Relaxed structures: Mo4SSe7

A uniaxial stress strained Mo4SSe7 along [010]. Positive strain is tensile. Indices refer to the conventional cell of the ordered crystal (Cm). On the hexagonal axes of the simpler crystal in which S and Se aren't told apart, [010] is of the type <11-20>. The atoms and the rest of the lattice relaxed, so that the only stress is the imposed one.

Mo4SSe7 (Cm), -1.6% uniaxial strain along [010], relaxed in PBE+D3(BJ) (VASP):
{"group": "Cm", "cell": {"a": 26.014, "b": 3.209, "c": 5.665, "beta": 102.57}, "sites": [["Mo", "2a", 0.1245, 0, 0.458], ["Mo", "2a", 0.1247, 0.5, 0.9575], ["Mo", "2a", 0.3766, 0, 0.0401], ["Mo", "2a", 0.3767, 0.5, 0.5469], ["S", "2a", 0.4366, 0, 0.7713], ["Se", "2a", 0.0579, 0, 0.7241], ["Se", "2a", 0.0581, 0.5, 0.2225], ["Se", "2a", 0.191, 0.5, 0.3563], ["Se", "2a", 0.1912, 0, 0.8562], ["Se", "2a", 0.3092, 0, 0.6435], ["Se", "2a", 0.3105, 0.5, 0.1458], ["Se", "2a", 0.443, 0.5, 0.2779]]}

Mo4SSe7 (Cm), -0.8% uniaxial strain along [010], relaxed in PBE+D3(BJ) (VASP):
{"group": "Cm", "cell": {"a": 25.98, "b": 3.235, "c": 5.656, "beta": 102.56}, "sites": [["Mo", "2a", 0.1245, 0, 0.4581], ["Mo", "2a", 0.1247, 0.5, 0.9576], ["Mo", "2a", 0.3766, 0, 0.04], ["Mo", "2a", 0.3767, 0.5, 0.5468], ["S", "2a", 0.4366, 0, 0.7705], ["Se", "2a", 0.058, 0, 0.7249], ["Se", "2a", 0.0582, 0.5, 0.2234], ["Se", "2a", 0.1909, 0.5, 0.357], ["Se", "2a", 0.1911, 0, 0.8569], ["Se", "2a", 0.3093, 0, 0.6428], ["Se", "2a", 0.3106, 0.5, 0.1451], ["Se", "2a", 0.443, 0.5, 0.2771]]}

Mo4SSe7 (Cm), +0.8% uniaxial strain along [010], relaxed in PBE+D3(BJ) (VASP):
{"group": "Cm", "cell": {"a": 25.913, "b": 3.288, "c": 5.637, "beta": 102.55}, "sites": [["Mo", "2a", 0.1245, 0, 0.4584], ["Mo", "2a", 0.1247, 0.5, 0.9579], ["Mo", "2a", 0.3766, 0, 0.0396], ["Mo", "2a", 0.3767, 0.5, 0.5464], ["S", "2a", 0.4364, 0, 0.7687], ["Se", "2a", 0.0581, 0, 0.7266], ["Se", "2a", 0.0583, 0.5, 0.2252], ["Se", "2a", 0.1908, 0.5, 0.3585], ["Se", "2a", 0.191, 0, 0.8584], ["Se", "2a", 0.3094, 0, 0.6412], ["Se", "2a", 0.3107, 0.5, 0.1437], ["Se", "2a", 0.4428, 0.5, 0.2753]]}

Mo4SSe7 (Cm), +1.6% uniaxial strain along [010], relaxed in PBE+D3(BJ) (VASP):
{"group": "Cm", "cell": {"a": 25.878, "b": 3.314, "c": 5.627, "beta": 102.55}, "sites": [["Mo", "2a", 0.1245, 0, 0.4587], ["Mo", "2a", 0.1247, 0.5, 0.9582], ["Mo", "2a", 0.3766, 0, 0.0393], ["Mo", "2a", 0.3767, 0.5, 0.5462], ["S", "2a", 0.4364, 0, 0.7677], ["Se", "2a", 0.0582, 0, 0.7276], ["Se", "2a", 0.0584, 0.5, 0.2262], ["Se", "2a", 0.1908, 0.5, 0.3594], ["Se", "2a", 0.1909, 0, 0.8594], ["Se", "2a", 0.3094, 0, 0.6403], ["Se", "2a", 0.3107, 0.5, 0.1428], ["Se", "2a", 0.4428, 0.5, 0.2743]]}

Mo4SSe7 (Cm), +1.6% uniaxial strain along [010], other dimensions held, relaxed in PBE+D3(BJ) (VASP):
{"group": "Cm", "cell": {"a": 25.946, "b": 3.314, "c": 5.647, "beta": 102.56}, "sites": [["Mo", "2a", 0.1245, 0, 0.4586], ["Mo", "2a", 0.1247, 0.5, 0.9581], ["Mo", "2a", 0.3766, 0, 0.0393], ["Mo", "2a", 0.3767, 0.5, 0.5463], ["S", "2a", 0.4361, 0, 0.7678], ["Se", "2a", 0.0584, 0, 0.7275], ["Se", "2a", 0.0586, 0.5, 0.2261], ["Se", "2a", 0.1906, 0.5, 0.3588], ["Se", "2a", 0.1907, 0, 0.8588], ["Se", "2a", 0.3096, 0, 0.6409], ["Se", "2a", 0.311, 0.5, 0.1434], ["Se", "2a", 0.4426, 0.5, 0.2744]]}
